Relaxed structures: Ge3Si7

Hydrostatic pressure was applied to Ge3Si7. The atoms and the lattice relaxed at each pressure.

Ge3Si7 (R3m), relaxed in PBE (GPAW):
{"group": "R3m", "cell": {"a": 3.93, "c": 48.105}, "sites": [["Ge", "3a", 0, 0, 0.4983], ["Ge", "3a", 0, 0, 0.8501], ["Ge", "3a", 0, 0, 0.9017], ["Si", "3a", 0, 0, 0.0493], ["Si", "3a", 0, 0, 0.0986], ["Si", "3a", 0, 0, 0.2521], ["Si", "3a", 0, 0, 0.3014], ["Si", "3a", 0, 0, 0.4478], ["Si", "3a", 0, 0, 0.6506], ["Si", "3a", 0, 0, 0.7]]}

Ge3Si7 (R3m), at 1.5 GPa, relaxed in PBE (GPAW):
{"group": "R3m", "cell": {"a": 3.907, "c": 47.814}, "sites": [["Ge", "3a", 0, 0, 0.0983], ["Ge", "3a", 0, 0, 0.1499], ["Ge", "3a", 0, 0, 0.5017], ["Si", "3a", 0, 0, 0.3], ["Si", "3a", 0, 0, 0.3494], ["Si", "3a", 0, 0, 0.5522], ["Si", "3a", 0, 0, 0.6986], ["Si", "3a", 0, 0, 0.7479], ["Si", "3a", 0, 0, 0.9013], ["Si", "3a", 0, 0, 0.9507]]}

Ge3Si7 (R3m), at 3 GPa, relaxed in PBE (GPAW):
{"group": "R3m", "cell": {"a": 3.885, "c": 47.546}, "sites": [["Ge", "3a", 0, 0, 0.0983], ["Ge", "3a", 0, 0, 0.1499], ["Ge", "3a", 0, 0, 0.5017], ["Si", "3a", 0, 0, 0.3], ["Si", "3a", 0, 0, 0.3494], ["Si", "3a", 0, 0, 0.5522], ["Si", "3a", 0, 0, 0.6986], ["Si", "3a", 0, 0, 0.7479], ["Si", "3a", 0, 0, 0.9013], ["Si", "3a", 0, 0, 0.9507]]}

Ge3Si7 (R3m), at 6 GPa, relaxed in PBE (GPAW):
{"group": "R3m", "cell": {"a": 3.847, "c": 47.067}, "sites": [["Ge", "3a", 0, 0, 0.0983], ["Ge", "3a", 0, 0, 0.1498], ["Ge", "3a", 0, 0, 0.5017], ["Si", "3a", 0, 0, 0.3], ["Si", "3a", 0, 0, 0.3494], ["Si", "3a", 0, 0, 0.5522], ["Si", "3a", 0, 0, 0.6986], ["Si", "3a", 0, 0, 0.7479], ["Si", "3a", 0, 0, 0.9013], ["Si", "3a", 0, 0, 0.9507]]}
